Orthorhombic Ti3Ta2Zn from first principles

This crystal was modelled from Ti3Mo2Zn (Cmmm) by replacing Mo by Ta.

Our DFT code relaxed the cell in r2SCAN, with our DFT code's soft PAW datasets, plane waves to 500 eV, Gaussian smearing of 0.1 eV. A copy was also relaxed with PBEsol (our DFT code).

Computing times, on virtual CPUs of a shared AMD EPYC server
Method | k-points | One run
r2SCAN (our DFT code) | 9×9×11 | 84 s on 1 CPU
PBEsol (our DFT code) | 9×9×11 | 51 s on 1 CPU
rSCAN (VASP) | 9×9×11 | not given
HSE06 (our DFT code) | 7×7×9 | 46 s on 6 CPUs
One run is the wall time to compute the 6-atom cell from scratch, at fixed geometry with those k-points, plus any analysis of its bands, orbitals and charges, which differs between methods.

The plasma energy is the unscreened one, from the bands' slopes on the Fermi surface, which was sampled on a fine grid of its own, and not on the k-mesh. It is not the plasmon's energy, which is shifted by transitions between bands. Among metals that have been measured, Drude fits to optical data mostly come within 10% of such values for simple and noble metals. They are up to about 40% lower for transition metals and their compounds, and lower still for strongly correlated ones. The mean over directions is a root mean square. Spin-orbit coupling can matter with Ta: in tests on metals with 5d elements, it lowered the plasma energy by 5% typically and 17% at most. The product ρλ of resistivity and mean free path follows from the Fermi surface alone, which was sampled on a fine grid of its own, and not on the k-mesh. It assumes one mean free path λ for all electrons, and gives neither ρ nor λ by itself. The smaller it is, the less resistivity a thin film's or wire's surfaces add. As a guide to real films it is rough: among metals that have been measured, fits to resistivity against thickness match it for some, and are larger for most, at times tenfold. The mean over directions is a harmonic one. Spin-orbit coupling can matter with Ta: in tests on W and Pt, it raised ρλ by 10 to 25%.

The crystal is orthorhombic (Cmmm). Its primitive cell in extended XYZ format, in Å:
6
Lattice="2.0802 -6.3966 0 2.0802 6.3966 0 0 0 3.7886" pbc="T T T"
Ti 0 0 0
Ti 2.08 -2.073 0
Ti 2.08 2.073 0
Zn 2.08 0 1.894
Ta 2.08 -4.259 1.894
Ta 2.08 4.259 1.894

At 0 K, PBEsol finds it unstable against strain.

Method | Formation energy (eV/atom) | Volume per atom (Å³) | Drude plasma energy (mean over directions), in eV | Resistivity times mean free path, ρλ (mean over directions), in 10⁻¹⁶ Ω m²
r2SCAN | 0.006 | 16.80 | 3.44 | 11.71
PBEsol | 0.000 | 16.33 | 3.76 | 9.90

It has no band gap in r2SCAN, and the states at the Fermi level are mainly Ti d and Ta d. It has none in HSE06 either. The machine-learned potential MACE-MPA-0 has no result, as it relaxes the crystal to another structure.